Relaxed structures: MgCd2SSe2

In MgCd2SSe2, one Se atom in 12 (site 4 of 4) was replaced by Br, Te or Bi. All runs used one cell of 36 atoms, in which the atoms and the lattice relaxed.

MgCd2SSe2 (Cm), relaxed in r2SCAN:
{"group": "Cm", "cell": {"a": 15.596, "b": 4.237, "c": 10.069, "beta": 105.19}, "sites": [["Cd", "2a", 0.1106, 0, 0.231], ["Cd", "2a", 0.2217, 0.5, 0.9451], ["Cd", "2a", 0.2761, 0.5, 0.5451], ["Cd", "2a", 0.4481, 0, 0.8882], ["Mg", "2a", 0.0542, 0, 0.5984], ["Mg", "2a", 0.3889, 0, 0.2933], ["S", "2a", 0.18, 0, 0.4896], ["S", "2a", 0.4056, 0.5, 0.4283], ["Se", "2a", 0.009, 0.5, 0.1595], ["Se", "2a", 0.0703, 0.5, 0.7489], ["Se", "2a", 0.24, 0, 0.1073], ["Se", "2a", 0.3473, 0.5, 0.8135]]}

MgCd2SSe2 (Cm), relaxed in PBEsol:
{"group": "Cm", "cell": {"a": 15.489, "b": 4.214, "c": 9.996, "beta": 105.16}, "sites": [["Cd", "2a", 0.1106, 0, 0.231], ["Cd", "2a", 0.2219, 0.5, 0.945], ["Cd", "2a", 0.2761, 0.5, 0.5454], ["Cd", "2a", 0.4481, 0, 0.8883], ["Mg", "2a", 0.0544, 0, 0.5984], ["Mg", "2a", 0.3881, 0, 0.2933], ["S", "2a", 0.181, 0, 0.489], ["S", "2a", 0.4049, 0.5, 0.4289], ["Se", "2a", 0.0094, 0.5, 0.1593], ["Se", "2a", 0.0706, 0.5, 0.7502], ["Se", "2a", 0.239, 0, 0.1056], ["Se", "2a", 0.3476, 0.5, 0.8137]]}

Br substituting for Se (site 4 of 4) in MgCd2SSe2 (Cm), 1 in 12, relaxed in r2SCAN:
36
Lattice="-2.6731 0 9.8265 7.8257 6.3826 -0.0072 -7.8257 6.3826 0.0072" pbc="T T T"
Cd -3.884 6.383 0.269
Cd 4.172 4.255 0.569
Cd 4.172 8.51 0.569
Cd 0.826 6.383 0.907
Cd 0.474 2.081 1.097
Cd 0.474 10.684 1.097
Se 1.855 4.209 1.867
Se -5.926 6.383 1.887
Se 1.855 8.556 1.867
Se -1.793 2.126 2.487
Br -1.741 6.383 2.513
Se -1.793 10.639 2.487
Mg -1.919 4.173 4.026
Mg 5.893 6.383 3.971
Mg -1.919 8.593 4.026
Cd 2.308 4.263 4.483
Cd -5.55 6.383 4.519
Cd 2.308 8.502 4.483
S -4.166 4.255 5.011
S 3.647 6.383 5.04
S -4.166 8.51 5.011
S -0.04 4.267 5.619
S -7.888 6.383 5.643
S -0.04 8.498 5.619
Mg -0.15 2.137 6.935
Mg -0.15 10.628 6.935
Mg -0.137 6.383 6.954
Cd -3.761 4.203 7.531
Cd -3.761 8.562 7.531
Cd 4.025 6.383 7.569
Se -2.413 6.383 8.194
Se -2.363 2.105 8.274
Se -2.363 10.66 8.274
Se -6.113 4.193 8.741
Se -6.113 8.572 8.741
Se 1.672 6.383 8.802

Br substituting for Se (site 4 of 4) in MgCd2SSe2 (Cm), 1 in 12, relaxed in PBEsol:
36
Lattice="-2.6488 0 9.7461 7.7722 6.3487 -0.0025 -7.7722 6.3487 0.0025" pbc="T T T"
Cd -3.848 6.349 0.275
Cd 4.136 4.235 0.572
Cd 4.136 8.463 0.572
Cd 0.817 6.349 0.912
Cd 0.468 2.07 1.083
Cd 0.468 10.627 1.083
Se 1.837 4.181 1.852
Se -5.893 6.349 1.86
Se 1.837 8.516 1.852
Se -1.782 2.113 2.453
Br -1.737 6.349 2.454
Se -1.782 10.584 2.453
Mg 5.854 6.349 3.946
Mg -1.908 4.155 3.991
Mg -1.908 8.542 3.991
Cd 2.298 4.243 4.447
Cd 2.298 8.454 4.447
Cd -5.506 6.349 4.47
S -4.156 4.235 4.974
S 3.609 6.349 5.007
S -4.156 8.463 4.974
S -0.023 4.248 5.568
S -7.811 6.349 5.585
S -0.023 8.449 5.568
Mg -0.129 2.126 6.878
Mg -0.121 6.349 6.906
Mg -0.129 10.571 6.878
Cd -3.728 4.181 7.469
Cd 4.003 6.349 7.509
Cd -3.728 8.517 7.469
Se -2.401 6.349 8.135
Se -2.348 2.092 8.204
Se -2.348 10.605 8.204
Se -6.053 4.171 8.688
Se -6.053 8.527 8.688
Se 1.68 6.349 8.752

Te substituting for Se (site 4 of 4) in MgCd2SSe2 (Cm), 1 in 12, relaxed in r2SCAN:
36
Lattice="-2.6602 0 9.7541 7.8319 6.384 0.0047 -7.8319 6.384 -0.0047" pbc="T T T"
Cd 4.243 4.246 0.535
Cd -3.721 6.384 0.457
Cd 4.243 8.522 0.535
Cd 0.656 6.384 1
Cd 0.511 2.143 1.093
Cd 0.511 10.625 1.093
Se 1.938 4.235 1.812
Se -5.979 6.384 1.817
Se 1.938 8.533 1.812
Te -1.746 6.384 2.416
Se -1.762 2.1 2.455
Se -1.762 10.668 2.455
Mg 5.911 6.384 3.934
Mg -1.941 4.144 4.005
Mg -1.941 8.624 4.005
Cd 2.283 4.265 4.434
Cd -5.53 6.384 4.426
Cd 2.283 8.503 4.434
S -4.208 4.24 5
S 3.646 6.384 4.989
S -4.208 8.528 5
S -0.032 4.237 5.597
S -7.873 6.384 5.575
S -0.032 8.531 5.597
Mg -0.144 2.12 6.899
Mg -0.122 6.384 6.875
Mg -0.144 10.648 6.899
Cd -3.784 4.254 7.514
Cd 4.042 6.384 7.511
Cd -3.784 8.514 7.514
Se -2.363 6.384 8.138
Se -2.385 2.126 8.201
Se -2.385 10.642 8.201
Se -6.143 4.242 8.686
Se 1.694 6.384 8.717
Se -6.143 8.526 8.686

Te substituting for Se (site 4 of 4) in MgCd2SSe2 (Cm), 1 in 12, relaxed in PBEsol:
36
Lattice="-2.6393 0 9.6797 7.78 6.3471 0.0073 -7.78 6.3471 -0.0073" pbc="T T T"
Cd 4.209 4.221 0.535
Cd -3.694 6.347 0.457
Cd 4.209 8.473 0.535
Cd 0.648 6.347 0.993
Cd 0.51 2.13 1.082
Cd 0.51 10.564 1.082
Se 1.919 4.212 1.796
Se -5.941 6.347 1.796
Se 1.919 8.482 1.796
Se -1.75 2.09 2.421
Te -1.734 6.347 2.395
Se -1.75 10.604 2.421
Mg 5.869 6.347 3.904
Mg -1.932 4.119 3.98
Mg -1.932 8.575 3.98
Cd 2.269 4.241 4.398
Cd -5.491 6.347 4.385
Cd 2.269 8.454 4.398
S -4.199 4.217 4.966
S 3.606 6.347 4.957
S -4.199 8.477 4.966
S -7.806 6.347 5.521
S -0.016 4.213 5.551
S -0.016 8.481 5.551
Mg -0.128 2.106 6.848
Mg -0.107 6.347 6.824
Mg -0.128 10.588 6.848
Cd -3.755 4.229 7.454
Cd 4.018 6.347 7.455
Cd -3.755 8.465 7.454
Se -2.372 2.113 8.138
Se -2.351 6.347 8.077
Se -2.372 10.581 8.138
Se -6.087 4.219 8.635
Se -6.087 8.475 8.635
Se 1.696 6.347 8.668

Bi substituting for Se (site 4 of 4) in MgCd2SSe2 (Cm), 1 in 12, spin-polarized, relaxed in r2SCAN:
36
Lattice="-2.6623 0 9.8557 7.706 6.4449 -0.0313 -7.706 6.4449 0.0313" pbc="T T T"
Cd -3.42 6.445 0.374
Cd 4.137 4.332 0.553
Cd 4.137 8.558 0.553
Cd 0.437 6.445 0.822
Cd 0.576 2.115 1.116
Cd 0.576 10.775 1.116
Se 1.801 4.352 1.793
Se -5.698 6.445 1.845
Se 1.801 8.538 1.793
Se -1.712 2.049 2.48
Se -1.712 10.841 2.48
Bi -1.747 6.445 2.683
Mg 5.797 6.445 3.967
Mg -1.94 4.045 4.083
Mg -1.94 8.844 4.083
Cd 2.171 4.338 4.421
Cd 2.171 8.552 4.421
Cd -5.411 6.445 4.491
S 3.54 6.445 5.03
S -4.21 4.217 5.058
S -4.21 8.673 5.058
S -0.063 4.244 5.699
S -7.735 6.445 5.682
S -0.063 8.645 5.699
Mg -0.169 6.445 6.901
Mg -0.141 2.119 6.979
Mg -0.141 10.771 6.979
Cd -3.76 4.208 7.562
Cd 3.925 6.445 7.561
Cd -3.76 8.682 7.562
Se -2.443 6.445 8.081
Se -2.361 2.11 8.313
Se -2.361 10.779 8.313
Se -6.061 4.224 8.833
Se 1.594 6.445 8.796
Se -6.061 8.666 8.833

Bi substituting for Se (site 4 of 4) in MgCd2SSe2 (Cm), 1 in 12, spin-polarized, relaxed in PBEsol:
36
Lattice="-2.6413 0 9.7854 7.6419 6.4116 -0.0321 -7.6419 6.4116 0.0321" pbc="T T T"
Cd -3.368 6.412 0.376
Cd 4.089 4.316 0.549
Cd 4.089 8.507 0.549
Cd 0.395 6.412 0.827
Cd 0.583 2.101 1.1
Cd 0.583 10.722 1.1
Se 1.77 4.337 1.777
Se -5.638 6.412 1.824
Se 1.77 8.487 1.777
Se -1.694 2.033 2.438
Se -1.694 10.79 2.438
Bi -1.748 6.412 2.691
Mg 5.744 6.412 3.934
Mg -1.931 4.004 4.058
Mg -1.931 8.819 4.058
Cd 2.148 4.317 4.384
Cd -5.354 6.412 4.449
Cd 2.148 8.506 4.384
S -4.196 4.193 5.03
S 3.491 6.412 4.997
S -4.196 8.63 5.03
S -7.651 6.412 5.627
S -0.054 4.222 5.658
S -0.054 8.601 5.658
Mg -0.164 6.412 6.847
Mg -0.12 2.101 6.926
Mg -0.12 10.722 6.926
Cd -3.726 4.184 7.509
Cd 3.892 6.412 7.505
Cd -3.726 8.64 7.509
Se -2.434 6.412 8.03
Se -2.342 2.096 8.251
Se -2.342 10.727 8.251
Se 1.586 6.412 8.744
Se -5.999 4.2 8.793
Se -5.999 8.623 8.793
